Relaxed structures: MgSiN2

In MgSiN2, one Si atom in 8 was replaced by Zn, Se or Nb. All runs used one cell of 32 atoms, in which the atoms and the lattice relaxed.

Zn substituting for Si in MgSiN2 (Pna21), 1 in 8, spin-polarized, relaxed in HSE06:
32
Lattice="-5.3618 -0.024 -5.0019 5.3633 0.0189 -5.0034 -0.027 -6.4609 4.9993" pbc="T T T"
Mg -0.471 -0.802 -7.555
N -0.387 -3.969 -5.746
N -0.739 -0.849 -5.466
N 2.325 -2.223 -5.419
Mg 0.437 -5.646 -4.969
Zn 0.477 -2.431 -5.035
Si -2.395 -0.82 -4.932
Si 3.118 -0.79 -4.948
N -5.115 -2.658 -3.194
N -2.464 -0.63 -3.206
N 2.943 -0.596 -3.216
N 0.225 -2.593 -2.984
N 0.568 -5.452 -2.868
N -2.103 -4.271 -2.867
N 3.244 -4.252 -2.929
Si -3.089 -5.672 -2.452
Mg -3.143 -2.461 -2.486
Mg 2.24 -2.428 -2.53
Mg -0.51 -0.744 -2.476
Si 2.274 -5.639 -2.439
Si -0.419 -4.088 -2.393
N -3.006 -5.848 -0.714
N 2.404 -5.842 -0.712
N -0.255 -3.859 -0.675
N 2.064 -2.227 -0.375
N -0.53 -0.962 -0.342
Mg 0.479 -5.686 0.002
Mg -2.206 -4.054 -0.01
Mg 3.109 -4.023 0.016
Si 0.37 -2.416 0.071
N 0.575 -5.459 2.1
Si -0.426 -4.063 2.539

Zn substituting for Si in MgSiN2 (Pna21), 1 in 8, spin-polarized, relaxed in PBEsol:
32
Lattice="-5.3486 -0.0248 -5.0113 5.3457 0.0098 -5.0081 -0.0196 -6.4942 5" pbc="T T T"
Mg -0.458 -0.82 -7.514
N -0.357 -4.02 -5.771
N 2.286 -2.233 -5.419
N -0.698 -0.856 -5.431
Mg 0.42 -5.705 -4.974
Zn 0.407 -2.444 -5.01
Si 3.107 -0.791 -4.952
Si -2.361 -0.824 -4.942
N -5.105 -2.667 -3.207
N -2.458 -0.634 -3.203
N 2.946 -0.605 -3.213
N 0.241 -2.616 -3.033
N 0.564 -5.49 -2.873
N -2.099 -4.289 -2.875
N 3.232 -4.277 -2.936
Si -3.075 -5.702 -2.465
Mg -3.141 -2.477 -2.501
Mg 2.229 -2.444 -2.527
Mg -0.482 -0.773 -2.514
Si 2.271 -5.677 -2.444
Si -0.404 -4.091 -2.412
N -3.008 -5.886 -0.722
N 2.404 -5.87 -0.711
N -0.263 -3.878 -0.677
N 2.077 -2.243 -0.373
N -0.534 -0.981 -0.368
Mg 0.466 -5.713 -0.02
Mg -2.224 -4.08 -0.021
Mg 3.116 -4.045 0.015
Si 0.373 -2.431 0.063
N 0.581 -5.491 2.078
Si -0.41 -4.092 2.529

Zn substituting for Si in MgSiN2 (Pna21), 1 in 8, spin-polarized, relaxed in r2SCAN:
32
Lattice="-5.351 -0.0268 -5.0059 5.3445 0.0119 -4.9988 -0.0203 -6.4755 4.9927" pbc="T T T"
Mg -0.467 -0.815 -7.52
N -0.37 -4.009 -5.761
N 2.292 -2.227 -5.408
N -0.712 -0.851 -5.436
Mg 0.424 -5.686 -4.971
Zn 0.419 -2.445 -5.021
Si -2.37 -0.823 -4.932
Si 3.105 -0.788 -4.941
N -5.109 -2.665 -3.202
N -2.46 -0.633 -3.201
N 2.943 -0.598 -3.209
N 0.239 -2.605 -3.014
N 0.564 -5.471 -2.87
N -2.099 -4.279 -2.869
N 3.232 -4.268 -2.93
Si -3.078 -5.687 -2.46
Mg -3.145 -2.469 -2.498
Mg 2.23 -2.436 -2.526
Mg -0.492 -0.763 -2.504
Si 2.268 -5.661 -2.44
Si -0.409 -4.085 -2.406
N -3.005 -5.87 -0.722
N 2.399 -5.857 -0.712
N -0.261 -3.863 -0.68
N 2.072 -2.234 -0.369
N -0.536 -0.977 -0.36
Mg 0.468 -5.695 -0.016
Mg -2.216 -4.068 -0.019
Mg 3.111 -4.037 0.014
Si 0.372 -2.423 0.068
N 0.582 -5.473 2.081
Si -0.416 -4.081 2.529

Se substituting for Si in MgSiN2 (Pna21), 1 in 8, relaxed in HSE06:
32
Lattice="-5.4853 -0.012 -4.9218 5.4832 -0.0239 -4.9189 0.0088 -6.4378 4.8971" pbc="T T T"
Mg -0.496 -0.78 -7.478
N -0.457 -3.907 -5.598
N -0.859 -0.899 -5.327
N 2.687 -2.385 -5.204
Se 0.243 -2.333 -5.012
Mg 0.505 -5.604 -4.92
Si -2.538 -0.815 -4.859
Si 3.258 -0.87 -4.835
N 0.192 -2.572 -3.193
N -5.197 -2.629 -3.107
N -2.547 -0.662 -3.13
N 3.031 -0.595 -3.119
N 0.642 -5.421 -2.834
N -2.103 -4.256 -2.843
N 3.389 -4.328 -2.837
Mg 2.289 -2.474 -2.693
Si 2.354 -5.686 -2.4
Si -3.123 -5.644 -2.416
Si -0.396 -4.059 -2.417
Mg -0.54 -0.752 -2.414
Mg -3.177 -2.472 -2.312
N 2.464 -5.923 -0.686
N -3.087 -5.798 -0.69
N -0.171 -3.844 -0.713
N 2.082 -2.231 -0.432
N -0.477 -0.895 -0.298
Mg 0.521 -5.68 -0.046
Mg -2.102 -4.132 -0.013
Mg 3.09 -4.042 -0.018
Si 0.402 -2.391 0.061
N 0.629 -5.435 2.067
Si -0.404 -4.059 2.474

Se substituting for Si in MgSiN2 (Pna21), 1 in 8, relaxed in PBEsol:
32
Lattice="-5.4718 -0.0045 -4.9404 5.4659 -0.0314 -4.9331 0.0194 -6.4802 4.9135" pbc="T T T"
Mg -0.496 -0.788 -7.461
N -0.434 -3.98 -5.62
N -0.83 -0.841 -5.331
N 2.623 -2.398 -5.234
Se 0.312 -2.374 -5.045
Mg 0.491 -5.671 -4.925
Si 3.234 -0.871 -4.851
Si -2.507 -0.796 -4.876
N 0.22 -2.598 -3.195
N -5.186 -2.636 -3.116
N -2.541 -0.657 -3.136
N 3.017 -0.61 -3.127
N -2.097 -4.279 -2.856
N 0.636 -5.468 -2.84
N 3.369 -4.348 -2.849
Mg 2.288 -2.489 -2.637
Mg -0.525 -0.761 -2.457
Si -3.115 -5.677 -2.429
Si 2.35 -5.724 -2.405
Si -0.386 -4.087 -2.429
Mg -3.163 -2.486 -2.367
N 2.466 -5.958 -0.683
N -3.087 -5.828 -0.696
N -0.175 -3.859 -0.714
N 2.097 -2.242 -0.422
N -0.491 -0.924 -0.323
Mg 0.517 -5.703 -0.049
Mg -2.113 -4.152 -0.014
Mg 3.099 -4.072 -0.015
Si 0.405 -2.405 0.062
N 0.633 -5.471 2.055
Si -0.396 -4.095 2.484

Se substituting for Si in MgSiN2 (Pna21), 1 in 8, relaxed in r2SCAN:
32
Lattice="-5.4845 -0.0093 -4.9317 5.4814 -0.0258 -4.9277 0.0119 -6.4515 4.9069" pbc="T T T"
Mg -0.496 -0.784 -7.482
N -0.452 -3.937 -5.612
N -0.854 -0.869 -5.336
N 2.677 -2.387 -5.225
Se 0.263 -2.345 -5.023
Mg 0.502 -5.625 -4.923
Si -2.53 -0.806 -4.868
Si 3.253 -0.869 -4.844
N 0.2 -2.579 -3.186
N -5.196 -2.633 -3.114
N -2.547 -0.659 -3.136
N 3.028 -0.6 -3.125
N 0.641 -5.436 -2.837
N -2.102 -4.265 -2.848
N 3.385 -4.334 -2.846
Mg 2.289 -2.478 -2.676
Si -3.123 -5.656 -2.421
Si 2.355 -5.698 -2.402
Si -0.394 -4.07 -2.418
Mg -0.538 -0.753 -2.427
Mg -3.176 -2.476 -2.332
N 2.468 -5.933 -0.686
N -3.092 -5.808 -0.693
N -0.173 -3.848 -0.712
N 2.09 -2.233 -0.429
N -0.48 -0.904 -0.302
Mg 0.522 -5.688 -0.048
Mg -2.108 -4.137 -0.016
Mg 3.097 -4.052 -0.016
Si 0.406 -2.396 0.062
N 0.631 -5.448 2.063
Si -0.402 -4.072 2.478

Nb substituting for Si in MgSiN2 (Pna21), 1 in 8, spin-polarized, relaxed in HSE06:
32
Lattice="-5.3862 0.0101 -5.0211 5.3848 -0.0198 -5.0196 0.0187 -6.4647 5.0141" pbc="T T T"
Mg -0.492 -0.759 -7.59
N -0.368 -4.015 -5.81
N 2.357 -2.3 -5.461
N -0.757 -0.857 -5.49
Mg 0.462 -5.662 -4.967
Nb 0.421 -2.384 -5.037
Si -2.403 -0.759 -4.965
Si 3.141 -0.83 -4.96
N -5.112 -2.61 -3.169
N -2.444 -0.589 -3.226
N 2.936 -0.628 -3.23
N 0.277 -2.568 -3.051
N 0.624 -5.431 -2.863
N -2.05 -4.265 -2.88
N 3.288 -4.269 -2.931
Mg -3.098 -2.449 -2.571
Si -3.078 -5.655 -2.468
Si 2.328 -5.664 -2.451
Mg 2.263 -2.449 -2.452
Si -0.355 -4.039 -2.388
Mg -0.478 -0.748 -2.445
N 2.45 -5.904 -0.722
N -3.053 -5.831 -0.731
N -0.234 -3.862 -0.653
N 2.094 -2.248 -0.328
N -0.532 -0.973 -0.309
Mg 0.496 -5.679 -0.046
Mg -2.168 -4.09 -0.014
Mg 3.139 -4.089 0.022
Si 0.388 -2.423 0.098
N 0.626 -5.464 2.044
Si -0.389 -4.098 2.509

Nb substituting for Si in MgSiN2 (Pna21), 1 in 8, spin-polarized, relaxed in PBEsol:
32
Lattice="-5.3982 0.0072 -5.033 5.3976 -0.0233 -5.0324 0.0187 -6.4761 5.0223" pbc="T T T"
Mg -0.484 -0.77 -7.597
N -0.365 -4.02 -5.832
N 2.362 -2.313 -5.469
N -0.76 -0.87 -5.496
Mg 0.46 -5.676 -4.98
Nb 0.423 -2.399 -5.044
Si -2.414 -0.769 -4.975
Si 3.15 -0.833 -4.972
N -5.124 -2.614 -3.182
N -2.453 -0.597 -3.23
N 2.951 -0.632 -3.235
N 0.282 -2.567 -3.062
N 0.623 -5.447 -2.874
N -2.057 -4.269 -2.892
N 3.294 -4.278 -2.944
Mg -3.112 -2.455 -2.567
Si -3.083 -5.669 -2.479
Si 2.333 -5.678 -2.459
Mg 2.275 -2.455 -2.464
Mg -0.479 -0.746 -2.455
Si -0.358 -4.049 -2.399
N 2.46 -5.911 -0.725
N -3.062 -5.843 -0.734
N -0.235 -3.876 -0.657
N 2.098 -2.257 -0.338
N -0.533 -0.973 -0.32
Mg 0.5 -5.703 -0.053
Mg -2.174 -4.105 -0.015
Mg 3.145 -4.09 0.021
Si 0.388 -2.428 0.091
N 0.627 -5.476 2.04
Si -0.39 -4.104 2.503

Nb substituting for Si in MgSiN2 (Pna21), 1 in 8, spin-polarized, relaxed in r2SCAN:
32
Lattice="-5.3951 0.0088 -5.0278 5.3938 -0.0223 -5.0264 0.0195 -6.4651 5.0184" pbc="T T T"
Mg -0.492 -0.763 -7.598
N -0.37 -4.022 -5.824
N 2.369 -2.308 -5.47
N -0.764 -0.856 -5.499
Mg 0.464 -5.666 -4.974
Nb 0.422 -2.39 -5.042
Si -2.41 -0.762 -4.97
Si 3.147 -0.833 -4.966
N -5.12 -2.611 -3.174
N -2.45 -0.59 -3.23
N 2.943 -0.63 -3.234
N 0.281 -2.563 -3.048
N 0.626 -5.432 -2.869
N -2.052 -4.265 -2.887
N 3.294 -4.271 -2.939
Mg -3.106 -2.45 -2.572
Si -3.082 -5.658 -2.474
Si 2.332 -5.667 -2.455
Mg 2.268 -2.45 -2.457
Si -0.356 -4.039 -2.391
Mg -0.481 -0.746 -2.448
N 2.456 -5.906 -0.725
N -3.061 -5.833 -0.735
N -0.234 -3.865 -0.655
N 2.096 -2.251 -0.33
N -0.533 -0.972 -0.31
Mg 0.499 -5.686 -0.053
Mg -2.169 -4.096 -0.016
Mg 3.145 -4.09 0.02
Si 0.389 -2.425 0.098
N 0.628 -5.466 2.04
Si -0.39 -4.099 2.507
